Relaxed structures: ZnCd2Se2Te

The amount of Bi in ZnCd2Se2Te was varied, by putting it in place of one Se atom (next to 4 Cd) in cells of 24 and 12 atoms. In each cell the atoms and the lattice relaxed.

Bi substituting for Se (next to 4 Cd) in ZnCd2Se2Te (P3m1), 12.5% Bi, spin-polarized, relaxed in r2SCAN (VASP):
{"group": "P3m1", "cell": {"a": 8.686, "c": 10.806}, "sites": [["Bi", "1a", 0, 0, 0.5682], ["Cd", "1a", 0, 0, 0.308], ["Cd", "1c", "2/3", "1/3", 0.6596], ["Cd", "3d", 0.1735, 0.347, 0.6738], ["Cd", "3d", 0.5009, 0.0018, 0.3274], ["Se", "1b", "1/3", "2/3", 0.2491], ["Se", "3d", 0.0003, 0.5002, 0.5754], ["Se", "3d", 0.3397, 0.1699, 0.2359], ["Te", "1c", "2/3", "1/3", 0.9214], ["Te", "3d", 0.1686, 0.3372, 0.9349], ["Zn", "1b", "1/3", "2/3", 0.023], ["Zn", "3d", 0.338, 0.169, 0.0094]]}

Bi substituting for Se (next to 4 Cd) in ZnCd2Se2Te (P3m1), 12.5% Bi, spin-polarized, relaxed in PBE (VASP):
{"group": "P3m1", "cell": {"a": 8.783, "c": 10.914}, "sites": [["Bi", "1a", 0, 0, 0.5693], ["Cd", "1a", 0, 0, 0.3094], ["Cd", "1c", "2/3", "1/3", 0.66], ["Cd", "3d", 0.1736, 0.3473, 0.6733], ["Cd", "3d", 0.501, 0.0019, 0.3271], ["Se", "1b", "1/3", "2/3", 0.2493], ["Se", "3d", 0.3392, 0.1696, 0.2363], ["Se", "3d", 0.5, 0, 0.5756], ["Te", "1c", "2/3", "1/3", 0.9215], ["Te", "3d", 0.1686, 0.3373, 0.9344], ["Zn", "1b", "1/3", "2/3", 0.0226], ["Zn", "3d", 0.3378, 0.1689, 0.0092]]}

Bi substituting for Se (next to 4 Cd) in ZnCd2Se2Te (P3m1), 25% Bi, relaxed in r2SCAN (VASP):
12
Lattice="2.1629 -3.7463 0 -4.3258 0 0 0 0 -22.1263" pbc="T T T"
Zn 0 0 -22.068
Te 0 -2.498 -21.18
Cd 0 -2.498 -18.359
Se -2.163 -1.249 -17.43
Cd -2.163 -1.249 -14.786
Se 0 0 -13.878
Zn 0 0 -11.438
Te 0 -2.498 -10.54
Cd 0 -2.498 -7.734
Bi -2.163 -1.249 -6.233
Cd -2.163 -1.249 -3.321
Se 0 0 -2.385

Bi substituting for Se (next to 4 Cd) in ZnCd2Se2Te (P3m1), 25% Bi, relaxed in PBE (VASP):
12
Lattice="2.1861 -3.7865 0 -4.3723 0 0 0 0 -22.4048" pbc="T T T"
Zn 0 0 -22.33
Te 0 -2.524 -21.438
Cd 0 -2.524 -18.586
Se -2.186 -1.262 -17.656
Cd -2.186 -1.262 -14.984
Se 0 0 -14.062
Zn 0 0 -11.593
Te 0 -2.524 -10.682
Cd 0 -2.524 -7.855
Bi -2.186 -1.262 -6.3
Cd -2.186 -1.262 -3.34
Se 0 0 -2.407
